Cu6Hf2TiAs6 (P-31m)

This crystal was built from Cu2HfAs2 (P-3m1) by replacing 33.3% of the Hf by Zr in an ordered pattern, then replacing Zr by Ti.

r2SCAN: meta-GGA DFT (VASP), gave the structure
HSE06: hybrid DFT (VASP), at the r2SCAN geometry
PBEsol: plane-wave DFT (VASP), relaxed for itself
PET-MAD-S 1.6: machine-learned potential, relaxed for itself

Computing times, on virtual CPUs of a shared Intel Xeon server
Method | k-points | One run
r2SCAN (VASP) | 6×6×6 | not given
r2SCAN (GPAW) | 6×6×6 | 27 min on 8 CPUs
PBEsol (VASP) | 6×6×6 | not given
HSE06 (VASP) | 6×6×6 | not given
PET-MAD-S 1.6 | n/a | under 1 s on 1 CPU
One run is the wall time to compute the 15-atom cell from scratch, at fixed geometry with those k-points, plus any analysis of its bands, orbitals and charges, which differs between methods. HSE06 (VASP) takes its exact exchange from every second k-point along each axis.

HSE06 tends to make a metal's bands too wide and its moments too large, so a GGA is often nearer to measurement. The density of states is a broadened average over interpolated bands, and can be 20% or more from the value at the Fermi level itself.

Property | Method and value
Formation energy (eV/atom) | r2SCAN gives −0.476, PBEsol gives −0.396, PET-MAD-S 1.6 gives −0.483
Volume per atom (Å³) | r2SCAN gives 16.62, PBEsol gives 16.26, PET-MAD-S 1.6 gives 16.56
Bulk modulus (GPa) | PET-MAD-S 1.6 gives 112
Density of states within 0.4 eV of E_F (states/eV per atom) | r2SCAN gives 0.27, HSE06 gives 0.17, PBEsol gives 0.29

It has no band gap in r2SCAN. It has none in HSE06 either.

At 0 K, PET-MAD-S 1.6 finds no imaginary vibration at the zone centre.

The crystal is trigonal (P-31m). Its primitive cell in POSCAR format:
Cu6Hf2TiAs6
1.0
0 0 -6.3292
5.8399 3.3717 0
5.8399 -3.3717 0
Cu As Ti Hf
6 6 1 2
Direct
0.6281 0.3378 0.6622
0.6281 0.6622 0
0.6281 0 0.3378
0.3719 0.3378 0
0.3719 0.6622 0.3378
0.3719 0 0.6622
0.2389 0.3274 0.6726
0.2389 0.6726 0
0.2389 0 0.3274
0.7611 0.3274 0
0.7611 0.6726 0.3274
0.7611 0 0.6726
0 0 0
0 0.3333 0.3333
0 0.6667 0.6667